ZrNbAs (P4/nmm)

ZrNbAs was derived from ScNbAs (P4/nmm) by replacing Sc by Zr.

The geometry is from r2SCAN (our DFT code, 500 eV cutoff) under symmetry constraints. Values from PBEsol (our DFT code) follow a separate relaxation.

Computing times, on virtual CPUs of a shared AMD EPYC server
Method | k-points | One run
r2SCAN (our DFT code) | 10×10×5 | 56 s on 1 CPU
PBEsol (our DFT code) | 10×10×5 | 30 s on 1 CPU
MS-PBEl (VASP) | 10×10×5 | not given
r2SCAN (our DFT code, second run) | 10×10×5 | 47 s on 1 CPU
HSE06 (our DFT code) | 8×8×4 | 2.3 min on 4 CPUs
One run is the wall time to compute the 6-atom cell from scratch, at fixed geometry with those k-points, plus any analysis of its bands, orbitals and charges, which differs between methods.

The plasma energy is the unscreened one, from the bands' slopes on the Fermi surface, which was sampled on a fine grid of its own, and not on the k-mesh. It is not the plasmon's energy, which is shifted by transitions between bands. Among metals that have been measured, Drude fits to optical data mostly come within 10% of such values for simple and noble metals. They are up to about 40% lower for transition metals and their compounds, and lower still for strongly correlated ones. The mean over directions is a root mean square. The product ρλ of resistivity and mean free path follows from the Fermi surface alone, which was sampled on a fine grid of its own, and not on the k-mesh. It assumes one mean free path λ for all electrons, and gives neither ρ nor λ by itself. The smaller it is, the less resistivity a thin film's or wire's surfaces add. As a guide to real films it is rough: among metals that have been measured, fits to resistivity against thickness match it for some, and are larger for most, at times tenfold. The mean over directions is a harmonic one.

The crystal is tetragonal (P4/nmm). Its primitive cell in JSON:
{"lattice_angstrom": [[3.8533, 0.0, 0.0], [0.0, 3.8533, 0.0], [0.0, 0.0, 7.4326]], "species": ["Zr", "Zr", "As", "As", "Nb", "Nb"], "fractional": [[0.5, 0.0, 0.3581], [0.0, 0.5, 0.6419], [0.5, 0.0, 0.7309], [0.0, 0.5, 0.2691], [0.0, 0.0, 0.0], [0.5, 0.5, 0.0]]}

At 0 K, PBEsol finds it unstable against strain.

Property | r2SCAN | PBEsol
Formation energy (eV/atom) | −0.935 | −0.885
Volume per atom (Å³) | 18.39 | 17.91
Drude plasma energy (mean over directions), in eV | 4.14 | 4.22
Resistivity times mean free path, ρλ (mean over directions), in 10⁻¹⁶ Ω m² | 14.7 | 13.6

It has no band gap in r2SCAN, and the states at the Fermi level are mainly Zr d and Nb d. It has none in HSE06 either.